Relaxed structures: MoSeTe

One point defect at a time was put into MoSeTe: Se vacancy; Te-on-Se antisite; Mo-on-Te antisite. The perfect cell has 24 atoms. Its lattice was held, and the atoms relaxed.

A neutral Se vacancy in MoSeTe (P-6m2), 24-atom cell, relaxed in rev-vdW-DF2 (VASP):
{"group": "P3m1", "cell": {"a": 6.831, "c": 13.539}, "sites": [["Mo", "1a", 0, 0, 0.5], ["Mo", "1b", "1/3", "2/3", 0.0002], ["Mo", "3d", 0.004, 0.502, 0.4994], ["Mo", "3d", 0.3338, 0.1669, 0.0006], ["Se", "1b", "1/3", "2/3", 0.6183], ["Se", "3d", 0.3312, 0.1656, 0.379], ["Se", "3d", 0.3391, 0.1696, 0.6205], ["Te", "1a", 0, 0, 0.1377], ["Te", "1a", 0, 0, 0.8633], ["Te", "3d", 0.0006, 0.5003, 0.1381], ["Te", "3d", 0.5, 0.0001, 0.8629]]}

A neutral Te-on-Se antisite in MoSeTe (P-6m2), 24-atom cell, relaxed in rev-vdW-DF2 (VASP):
{"group": "P3m1", "cell": {"a": 6.831, "c": 13.539}, "sites": [["Mo", "1a", 0, 0, 0.9988], ["Mo", "1c", "2/3", "1/3", 0.5028], ["Mo", "3d", 0.1692, 0.3385, 0.5034], ["Mo", "3d", 0.5005, 0.001, 0.9981], ["Se", "1a", 0, 0, 0.6216], ["Se", "3d", 0.0002, 0.5001, 0.3817], ["Se", "3d", 0.5007, 0.0014, 0.6248], ["Te", "1a", 0, 0, 0.3668], ["Te", "1c", "2/3", "1/3", 0.1363], ["Te", "1c", "2/3", "1/3", 0.8605], ["Te", "3d", 0.1665, 0.3329, 0.861], ["Te", "3d", 0.1674, 0.3348, 0.1353]]}

A neutral Mo-on-Te antisite in MoSeTe (P-6m2), 24-atom cell, spin-polarized, relaxed in rev-vdW-DF2 (VASP):
{"group": "P3m1", "cell": {"a": 6.831, "c": 13.539}, "sites": [["Mo", "1a", 0, 0, 0.4994], ["Mo", "1a", 0, 0, 0.8843], ["Mo", "1b", "1/3", "2/3", 0.9961], ["Mo", "3d", 0.0014, 0.5007, 0.5012], ["Mo", "3d", 0.3265, 0.1632, 0.9952], ["Se", "1b", "1/3", "2/3", 0.3794], ["Se", "1b", "1/3", "2/3", 0.6226], ["Se", "3d", 0.3308, 0.1654, 0.6217], ["Se", "3d", 0.3348, 0.1674, 0.3793], ["Te", "1a", 0, 0, 0.1424], ["Te", "3d", 0.0015, 0.5008, 0.8568], ["Te", "3d", 0.0027, 0.5014, 0.1378]]}
